Crystal record: MgCd4S4Se (Imm2)

MgCd4S4Se was derived from MgZn4S4Se (Imm2; itself made from Zn5S4Se by substitution) by replacing Zn by Cd.

PBEsol: plane-wave DFT (VASP), gave the structure
HSE06: hybrid DFT (VASP), at the PBEsol geometry
PET-MAD-S 1.6: machine-learned potential, relaxed for itself

Computing times, on virtual CPUs of a shared AMD EPYC server
Method | k-points | One run
PBEsol (VASP) | 6×6×6 | 4.4 min on 2 CPUs
r2SCAN (VASP) | 6×6×6 | 2.4 min on 16 CPUs
PBE0 (VASP) | 3×3×3 | 8.2 min on 8 CPUs
HSE06 (VASP) | 3×3×3 | 8.8 min on 8 CPUs
PET-MAD-S 1.6 | n/a | under 1 s on 1 CPU
One run is the wall time to compute the 10-atom cell from scratch, at fixed geometry with those k-points, plus any analysis of its bands, orbitals and charges, which differs between methods.

The formation energy's elemental references include the S8 molecule.

Property | PBEsol | HSE06 | PET-MAD-S 1.6
Band gap (eV) | 1.12 | 2.27 | n/a
Formation energy (eV/atom) | −0.762 | n/a | −0.981
Volume per atom (Å³) | 24.97 | n/a | 25.44
Bulk modulus (GPa) | 59 | n/a | 58

In PBEsol the gap is direct; the valence edge is mainly Se p and S p; the conduction edge is mainly Cd s and S s. PBE0 typically makes a semiconductor's gap 0.5 eV too wide. The hybrid PBE0 in the program VASP disagrees on the band gap, giving 2.92 eV.

At 0 K, PBEsol finds no imaginary vibration at the zone centre.

The crystal is orthorhombic (Imm2). Its primitive cell in POSCAR format:
MgCd4S4Se
1.0
0 -4.1456 0
-4.1456 0 0
2.0728 -2.0728 -14.5282
Mg S Cd Se
1 4 4 1
Direct
0.0978 0.9022 0.8043
0.1431 0.3569 0.7138
0.5527 0.9473 0.8947
0.9528 0.5472 0.0943
0.3532 0.1468 0.2937
0.3032 0.6968 0.3936
0.6932 0.3068 0.6136
0.5027 0.4973 0.9946
0.903 0.097 0.1939
0.7482 0.7518 0.5035

Mg has 4 S at 2.45 Å.